Relaxed structures: ZrN

In ZrN, a fraction x of the Zr atoms was replaced by In. Every composition used one cell of 8 atoms with 4 of these sites, and the atoms and the lattice relaxed.

Zr3InN4 (Pm-3m), relaxed in PBEsol (Quantum ESPRESSO):
{"group": "Pm-3m", "cell": {"a": 4.593}, "sites": [["In", "1b", 0.5, 0.5, 0.5], ["N", "1a", 0, 0, 0], ["N", "3c", 0, 0.5, 0.5], ["Zr", "3d", 0, 0, 0.5]]}

ZrInN2 (P4/mmm), relaxed in PBEsol (Quantum ESPRESSO):
{"group": "P4/mmm", "cell": {"a": 3.248, "c": 4.715}, "sites": [["In", "1b", 0, 0, 0.5], ["N", "1a", 0, 0, 0], ["N", "1d", 0.5, 0.5, 0.5], ["Zr", "1c", 0.5, 0.5, 0]]}

ZrInN2 (P4/mmm), relaxed in PBE (ABINIT):
{"group": "P4/mmm", "cell": {"a": 3.292, "c": 4.778}, "sites": [["In", "1b", 0, 0, 0.5], ["N", "1a", 0, 0, 0], ["N", "1d", 0.5, 0.5, 0.5], ["Zr", "1c", 0.5, 0.5, 0]]}

ZrInN2 (P4/mmm), relaxed in LDA (CP2K):
{"group": "P4/mmm", "cell": {"a": 3.234, "c": 4.687}, "sites": [["In", "1b", 0, 0, 0.5], ["N", "1a", 0, 0, 0], ["N", "1d", 0.5, 0.5, 0.5], ["Zr", "1c", 0.5, 0.5, 0]]}

InN (Fm-3m), relaxed in PBEsol (Quantum ESPRESSO):
{"group": "Fm-3m", "cell": {"a": 4.64}, "sites": [["In", "4b", 0, 0, 0.5], ["N", "4a", 0, 0, 0]]}
